Relaxed structures: Cu2FeAlO4

Biaxial strain was applied to Cu2FeAlO4 in the (10-10) plane. Positive strain is tensile. The atoms and the rest of the lattice relaxed, so that the only stress is the imposed one.

Cu2FeAlO4 (P-3m1), +1% biaxial strain in the (10-10) plane, spin-polarized, relaxed in PBEsol (VASP):
{"group": "C2/m", "cell": {"a": 4.837, "b": 2.85, "c": 11.49, "beta": 90.12}, "sites": [["Al", "2c", 0, 0, 0.5], ["Cu", "4i", 0.1656, 0.5, 0.2505], ["Fe", "2a", 0, 0, 0], ["O", "4i", 0.1642, 0.5, 0.0895], ["O", "4i", 0.1658, 0.5, 0.4143]]}

Cu2FeAlO4 (P-3m1), +2% biaxial strain in the (10-10) plane, spin-polarized, relaxed in PBEsol (VASP):
{"group": "C2/m", "cell": {"a": 4.796, "b": 2.879, "c": 11.604, "beta": 90.21}, "sites": [["Al", "2c", 0, 0, 0.5], ["Cu", "4i", 0.1648, 0.5, 0.2505], ["Fe", "2a", 0, 0, 0], ["O", "4i", 0.1625, 0.5, 0.0894], ["O", "4i", 0.165, 0.5, 0.4143]]}

Cu2FeAlO4 (P-3m1), +3% biaxial strain in the (10-10) plane, spin-polarized, relaxed in PBEsol (VASP):
{"group": "C2/m", "cell": {"a": 4.76, "b": 2.907, "c": 11.718, "beta": 90.32}, "sites": [["Al", "2c", 0, 0, 0.5], ["Cu", "4i", 0.1642, 0.5, 0.2504], ["Fe", "2a", 0, 0, 0], ["O", "4i", 0.1611, 0.5, 0.0893], ["O", "4i", 0.1643, 0.5, 0.4144]]}

Cu2FeAlO4 (P-3m1), +3% biaxial strain in the (10-10) plane, other dimensions held, spin-polarized, relaxed in PBEsol (VASP):
{"group": "C2/m", "cell": {"a": 4.888, "b": 2.907, "c": 11.718, "beta": 90.0}, "sites": [["Al", "2c", 0, 0, 0.5], ["Cu", "4i", 0.1656, 0.5, 0.2501], ["Fe", "2a", 0, 0, 0], ["O", "4i", 0.1632, 0.5, 0.0885], ["O", "4i", 0.1665, 0.5, 0.4147]]}
